Trigonal BiCr2SbO6 from first principles

The starting structure is that of BiNiO3 (R3), with Ni replaced by Cr, and the Bi on one of its sites replaced by Sb.

VASP relaxed the atoms and the lattice in PBE+U, with PBE PAW potentials (O, Cr_pv, Sb, Bi), a 520 eV cutoff, Gaussian smearing of 0.05 eV, U = 3.7 eV on Cr d and 5×5×5 k-points along the computed cell's own vectors. r2SCAN was run once at that geometry, with no U, from the same starting spins. Its potential for Cr has the 3p shell in the core. The spins are collinear and spin–orbit coupling is left out, so no moment has an orbital part. An atom's moment is the part within a sphere round it, so the atoms' moments needn't add up to the cell's. In a test, such moments on V to Ni lay typically 0.2 to 0.4 μB from measured ordered moments. In a test, a search of spin orders like the one below ended with antiparallel spins for three in four known antiferromagnets, and with parallel ones for seven in eight ferromagnets.

Computing times, on virtual CPUs of a shared Intel Xeon server
Method | k-points | Work | Runs | Total CPU time
PBE+U (VASP) | 5×5×5 | 1 cell of 10 atoms, relaxed | 5 | 43 min
r2SCAN (VASP) | 5×5×5 | 1 cell of 10 atoms, fixed geometry | 1 | 6.8 min
A total includes any relaxation, mostly from another method's geometry, and further runs for band edges, spin states, other properties or references, whose cells and meshes can differ.

The PBE+U formation energy is against the pure elements, each relaxed by the same method but with no U on Cr. It includes the fitted corrections of Wang et al. (2021) that the Materials Project uses: −0.687 eV for each O and −1.999 eV for each Cr. In a test on known compounds, such values lay typically 0.05 eV per atom from measured enthalpies, and over 0.18 in one case of ten. It doesn't show whether the crystal is stable against other compounds.

Property | Method and value
Net spin moment of the 10-atom cell | PBE+U gives 6.00 μB, r2SCAN gives 6.00 μB
Formation energy | PBE+U gives −1.966 eV/atom
Volume | PBE+U gives 12.56 Å³ per atom

In PBE+U the state given has parallel spins, and a gap at the computed k-points. Its spins started with sizes of 4 μB on Cr. The crystal was first relaxed from a start with parallel spins, and two other patterns of signs were then tried at that geometry. The first state is the one given. The nearest other had antiparallel spins that cancel, and lay 2 meV per atom of Cr above it. So small a difference leaves the true order open. The relaxation kept the symmetry of the atoms and their starting spins. Any distortions of under 0.02 Å were then averaged out.

The crystal is trigonal, R3 (No. 146, hexagonal axes), with a = 5.596 Å, c = 13.894 Å. These and the sites are of the conventional cell, and the computed one has 10 atoms.

Element | Site | Position | Spin moment in PBE+U (μB) | Spin moment in r2SCAN (μB)
O | 9b | 0.2209, 0.3067, 0.0924 | −0.02 | 0.00
O | 9b | 0.0185, 0.4392, 0.2553 | −0.02 | 0.00
Cr | 3a | 0, 0, 0.4950 | 2.94 | 2.88
Cr | 3a | 0, 0, 0.9909 | 2.92 | 2.86
Sb | 3a | 0, 0, 0.2028 | 0.02 | 0.02
Bi | 3a | 0, 0, 0.7114 | 0.03 | 0.03